Relaxed structures: Mo3S4Se2

In a sheet of Mo3S4Se2, one S atom in 12 (site 4 of 4) was replaced by As or Te. All runs used one cell of 27 atoms, in which the atoms and the in-plane lattice relaxed.

A sheet of Mo3S4Se2, relaxed in LDA:
27
Lattice="7.1608 6.2084 0 -8.9545 3.1046 0 0 0 16.2819" pbc="T T F"
Se 0.625 1.73 6.508
Se -2.414 2.755 6.514
Se 0.027 4.834 6.508
Se -3.012 5.859 6.514
Se 5.345 5.859 6.514
Se -0.571 7.939 6.508
S -5.375 3.794 6.691
S 2.981 3.794 6.691
S 2.383 6.898 6.691
Mo 0.001 0 8.197
Mo -5.953 2.073 8.227
Mo -0.597 3.105 8.197
Mo -3.6 4.136 8.222
Mo 4.756 4.136 8.222
Mo -6.551 5.177 8.227
Mo 1.806 5.177 8.227
Mo -1.195 6.209 8.197
Mo 4.158 7.24 8.222
S 0.591 1.723 9.728
S -2.383 2.761 9.734
S -0.007 4.828 9.728
S -2.981 5.865 9.734
S 5.376 5.865 9.734
S -0.605 7.932 9.728
S -5.374 3.794 9.776
S 2.983 3.794 9.776
S 2.385 6.898 9.776

As substituting for S (site 4 of 4) in a sheet of Mo3S4Se2, 1 in 12, relaxed in LDA:
27
Lattice="7.163 6.2115 0 -8.9577 3.1066 0 0 0 16.2819" pbc="T T F"
Se 0.627 1.731 6.513
Se -2.417 2.753 6.498
Se 0.03 4.839 6.493
Se -3.014 5.862 6.511
Se 5.343 5.864 6.498
Se -0.568 7.943 6.493
S -5.379 3.79 6.679
S 2.979 3.801 6.679
S 2.382 6.901 6.695
Mo 0 0.001 8.181
Mo -5.959 2.08 8.224
Mo -0.598 3.105 8.181
Mo -3.604 4.13 8.211
Mo 4.753 4.144 8.211
Mo -6.552 5.181 8.212
Mo 1.804 5.173 8.224
Mo -1.188 6.214 8.187
Mo 4.167 7.245 8.217
S -2.374 2.756 9.726
S -0.004 4.819 9.72
S -2.982 5.868 9.707
S 5.385 5.877 9.726
S -0.607 7.948 9.72
S -5.387 3.799 9.769
S 2.974 3.79 9.769
S 2.387 6.902 9.769
As 0.59 1.724 9.976

Te substituting for S (site 4 of 4) in a sheet of Mo3S4Se2, 1 in 12, relaxed in LDA:
27
Lattice="7.1976 6.2393 0 -9.0002 3.1196 0 0 0 16.2819" pbc="T T F"
Se -2.42 2.764 6.499
Se 0.03 4.852 6.493
Se -3.026 5.888 6.482
Se 5.376 5.894 6.499
Se -0.573 7.985 6.493
Se 0.626 1.738 6.58
S -5.409 3.812 6.676
S 2.991 3.81 6.676
S 2.395 6.932 6.674
Mo -5.979 2.08 8.208
Mo -0.626 3.15 8.205
Mo -3.619 4.156 8.188
Mo 4.78 4.156 8.188
Mo -6.545 5.21 8.233
Mo 1.818 5.207 8.208
Mo -1.2 6.24 8.163
Mo 4.174 7.275 8.203
Mo -1.815 9.322 8.205
S -2.429 2.781 9.713
S -0.009 4.886 9.706
S -2.996 5.894 9.692
S 5.374 5.875 9.713
S -0.597 7.939 9.706
S -5.37 3.798 9.755
S 3.022 3.838 9.755
S 2.397 6.932 9.753
Te 0.592 1.732 10.127
